Relaxed structures: Ta2AlO6

Films of Ta2AlO6 with (001) faces were cut to different thicknesses. Each has the bulk's composition, and bare surfaces. The in-plane lattice was held at the bulk's, and all atoms relaxed.

The (001) surface of Ta2AlO6 (P42/mnm), 4.5 Å film, relaxed in r2SCAN:
9
Lattice="4.6325 0 0 0 4.6325 0 0 0 15.8918" pbc="T T F"
O 1.331 1.331 6.487
O 3.301 3.301 6.487
Ta 0 0 6.611
O 3.63 1.003 7.946
Al 2.316 2.316 7.946
O 1.003 3.63 7.946
Ta 0 0 9.281
O 1.331 1.331 9.405
O 3.301 3.301 9.405

The (001) surface of Ta2AlO6 (P42/mnm), 4.5 Å film, relaxed in PBEsol:
9
Lattice="4.6348 0 0 0 4.6348 0 0 0 15.8918" pbc="T T F"
O 1.332 1.332 6.49
O 3.302 3.302 6.49
Ta 0 0 6.612
O 3.634 1 7.946
Al 2.317 2.317 7.946
O 1 3.634 7.946
Ta 0 0 9.28
O 1.332 1.332 9.402
O 3.302 3.302 9.402

The (001) surface of Ta2AlO6 (P42/mnm), 8.9 Å film, relaxed in r2SCAN:
18
Lattice="4.6325 0 0 0 4.6325 0 0 0 20.3654" pbc="T T F"
O 1.303 1.303 6.346
O 3.329 3.329 6.346
Ta 0 0 6.789
Al 2.316 2.316 7.485
O 3.591 1.041 7.984
O 1.041 3.591 7.984
O 1.379 1.379 9.344
O 3.253 3.253 9.344
Ta 0 0 9.589
Ta 2.316 2.316 10.777
O 3.695 0.937 11.022
O 0.937 3.695 11.022
O 1.275 1.275 12.381
O 3.358 3.358 12.381
Al 0 0 12.88
Ta 2.316 2.316 13.576
O 3.62 1.013 14.02
O 1.013 3.62 14.02

The (001) surface of Ta2AlO6 (P42/mnm), 8.9 Å film, relaxed in PBEsol:
18
Lattice="4.6348 0 0 0 4.6348 0 0 0 20.3654" pbc="T T F"
O 1.302 1.302 6.351
O 3.333 3.333 6.351
Ta 0 0 6.804
Al 2.317 2.317 7.502
O 3.597 1.038 8.003
O 1.038 3.597 8.003
O 1.381 1.381 9.335
O 3.254 3.254 9.335
Ta 0 0 9.595
Ta 2.317 2.317 10.77
O 3.698 0.936 11.031
O 0.936 3.698 11.031
O 1.28 1.28 12.362
O 3.355 3.355 12.362
Al 0 0 12.863
Ta 2.317 2.317 13.562
O 3.619 1.015 14.015
O 1.015 3.619 14.015

The (001) surface of Ta2AlO6 (P42/mnm), 13.4 Å film, relaxed in r2SCAN:
27
Lattice="4.6325 0 0 0 4.6325 0 0 0 24.8389" pbc="T T F"
O 1.296 1.296 6.268
O 3.336 3.336 6.268
Ta 0 0 6.74
Al 2.316 2.316 7.336
O 3.551 1.081 7.928
O 1.081 3.551 7.928
Ta 0 0 9.427
O 1.375 1.375 9.469
O 3.258 3.258 9.469
Ta 2.316 2.316 10.868
O 3.729 0.903 11.002
O 0.903 3.729 11.002
Al 0 0 12.419
O 1.39 1.39 12.419
O 3.242 3.242 12.419
O 3.729 0.903 13.837
O 0.903 3.729 13.837
Ta 2.316 2.316 13.971
Ta 0 0 15.412
O 1.375 1.375 15.37
O 3.258 3.258 15.37
O 3.551 1.081 16.911
O 1.081 3.551 16.911
Al 2.316 2.316 17.503
Ta 0 0 18.098
O 1.296 1.296 18.571
O 3.336 3.336 18.571

The (001) surface of Ta2AlO6 (P42/mnm), 13.4 Å film, relaxed in PBEsol:
27
Lattice="4.6348 0 0 0 4.6348 0 0 0 24.8389" pbc="T T F"
O 1.297 1.297 6.287
O 3.337 3.337 6.287
Ta 0 0 6.755
Al 2.317 2.317 7.376
O 3.562 1.073 7.951
O 1.073 3.562 7.951
Ta 0 0 9.439
O 1.379 1.379 9.463
O 3.256 3.256 9.463
Ta 2.317 2.317 10.869
O 3.73 0.905 11.006
O 0.905 3.73 11.006
Al 0 0 12.419
O 1.392 1.392 12.419
O 3.243 3.243 12.419
O 3.73 0.905 13.833
O 0.905 3.73 13.833
Ta 2.317 2.317 13.97
Ta 0 0 15.4
O 1.379 1.379 15.376
O 3.256 3.256 15.376
O 3.562 1.073 16.888
O 1.073 3.562 16.888
Al 2.317 2.317 17.463
Ta 0 0 18.084
O 1.297 1.297 18.552
O 3.337 3.337 18.552

The (001) surface of Ta2AlO6 (P42/mnm), 17.9 Å film, relaxed in r2SCAN:
36
Lattice="4.6325 0 0 0 4.6325 0 0 0 29.3125" pbc="T T F"
O 1.287 1.287 6.205
O 3.345 3.345 6.205
Ta 0 0 6.721
Al 2.316 2.316 7.21
O 3.521 1.111 7.898
O 1.111 3.521 7.898
Ta 0 0 9.333
O 1.363 1.363 9.478
O 3.269 3.269 9.478
Ta 2.316 2.316 10.776
O 3.713 0.92 11.019
O 0.92 3.713 11.019
Al 0 0 12.384
O 1.377 1.377 12.46
O 3.255 3.255 12.46
O 3.74 0.893 13.875
Ta 2.316 2.316 13.855
O 0.893 3.74 13.875
O 1.423 1.423 15.438
O 3.209 3.209 15.438
Ta 0 0 15.457
O 3.694 0.939 16.853
Al 2.316 2.316 16.928
O 0.939 3.694 16.853
O 1.397 1.397 18.294
O 3.236 3.236 18.294
Ta 0 0 18.536
O 3.679 0.953 19.834
O 0.953 3.679 19.834
Ta 2.316 2.316 19.979
O 1.205 1.205 21.414
O 3.428 3.428 21.414
Al 0 0 22.102
Ta 2.316 2.316 22.592
O 3.603 1.029 23.108
O 1.029 3.603 23.108

The (001) surface of Ta2AlO6 (P42/mnm), 17.9 Å film, relaxed in PBEsol:
36
Lattice="4.6348 0 0 0 4.6348 0 0 0 29.3125" pbc="T T F"
O 1.288 1.288 6.231
O 3.347 3.347 6.231
Ta 0 0 6.745
Al 2.317 2.317 7.257
O 3.534 1.101 7.929
O 1.101 3.534 7.929
Ta 0 0 9.363
O 1.367 1.367 9.47
O 3.267 3.267 9.47
Ta 2.317 2.317 10.779
O 3.715 0.92 11.028
O 0.92 3.715 11.028
Al 0 0 12.396
O 1.378 1.378 12.457
O 3.257 3.257 12.457
O 3.74 0.894 13.88
Ta 2.317 2.317 13.854
O 0.894 3.74 13.88
O 1.423 1.423 15.433
O 3.212 3.212 15.433
Ta 0 0 15.459
O 3.696 0.939 16.856
Al 2.317 2.317 16.917
O 0.939 3.696 16.856
O 1.398 1.398 18.285
O 3.237 3.237 18.285
Ta 0 0 18.534
O 3.685 0.95 19.842
O 0.95 3.685 19.842
Ta 2.317 2.317 19.949
O 1.216 1.216 21.384
O 3.419 3.419 21.384
Al 0 0 22.055
Ta 2.317 2.317 22.568
O 3.605 1.029 23.081
O 1.029 3.605 23.081
